Relaxed structures: MgZnO2

In MgZnO2, one Mg atom in 8 was replaced by Al, In or La. All runs used one cell of 32 atoms, in which the atoms and the lattice relaxed.

Al substituting for Mg in MgZnO2 (P4/mmm), 1 in 8, relaxed in r2SCAN:
{"group": "I4/mmm", "cell": {"a": 8.506, "c": 8.529}, "sites": [["Al", "2a", 0, 0, 0], ["Mg", "2b", 0, 0, 0.5], ["Mg", "4c", 0, 0.5, 0], ["Mg", "8h", 0.2496, 0.2496, 0], ["O", "4d", 0, 0.5, 0.25], ["O", "4e", 0, 0, 0.2309], ["O", "8f", 0.25, 0.25, 0.25], ["O", "8i", 0, 0.2343, 0], ["O", "8j", 0, 0.2499, 0.5], ["Zn", "16n", 0, 0.2506, 0.2509]]}

Al substituting for Mg in MgZnO2 (P4/mmm), 1 in 8, relaxed in PBEsol:
{"group": "I4/mmm", "cell": {"a": 8.513, "c": 8.53}, "sites": [["Al", "2a", 0, 0, 0], ["Mg", "2b", 0, 0, 0.5], ["Mg", "4c", 0, 0.5, 0], ["Mg", "8h", 0.2497, 0.2497, 0], ["O", "4d", 0, 0.5, 0.25], ["O", "4e", 0, 0, 0.2313], ["O", "8f", 0.25, 0.25, 0.25], ["O", "8i", 0, 0.2344, 0], ["O", "8j", 0, 0.25, 0.5], ["Zn", "16n", 0, 0.2506, 0.2509]]}

In substituting for Mg in MgZnO2 (P4/mmm), 1 in 8, relaxed in r2SCAN:
{"group": "I4/mmm", "cell": {"a": 8.593, "c": 8.596}, "sites": [["In", "2a", 0, 0, 0], ["Mg", "2b", 0, 0, 0.5], ["Mg", "4c", 0, 0.5, 0], ["Mg", "8h", 0.2466, 0.2466, 0.5], ["O", "4d", 0, 0.5, 0.25], ["O", "4e", 0, 0, 0.2554], ["O", "8f", 0.25, 0.25, 0.25], ["O", "8i", 0, 0.2557, 0], ["O", "8j", 0, 0.2498, 0.5], ["Zn", "16n", 0, 0.2536, 0.254]]}

La substituting for Mg in MgZnO2 (P4/mmm), 1 in 8, relaxed in r2SCAN:
{"group": "I4/mmm", "cell": {"a": 8.717, "c": 8.685}, "sites": [["La", "2a", 0, 0, 0], ["Mg", "2b", 0, 0, 0.5], ["Mg", "4c", 0, 0.5, 0], ["Mg", "8h", 0.241, 0.241, 0.5], ["O", "4d", 0, 0.5, 0.25], ["O", "4e", 0, 0, 0.2697], ["O", "8f", 0.25, 0.25, 0.25], ["O", "8i", 0, 0.2692, 0], ["O", "8j", 0, 0.2493, 0.5], ["Zn", "16n", 0, 0.2572, 0.2564]]}

La substituting for Mg in MgZnO2 (P4/mmm), 1 in 8, relaxed in PBEsol:
{"group": "I4/mmm", "cell": {"a": 8.712, "c": 8.675}, "sites": [["La", "2a", 0, 0, 0], ["Mg", "2b", 0, 0, 0.5], ["Mg", "4c", 0, 0.5, 0], ["Mg", "8h", 0.2413, 0.2413, 0.5], ["O", "4d", 0, 0.5, 0.25], ["O", "4e", 0, 0, 0.2689], ["O", "8f", 0.25, 0.25, 0.25], ["O", "8i", 0, 0.2683, 0], ["O", "8j", 0, 0.2493, 0.5], ["Zn", "16n", 0, 0.2568, 0.256]]}
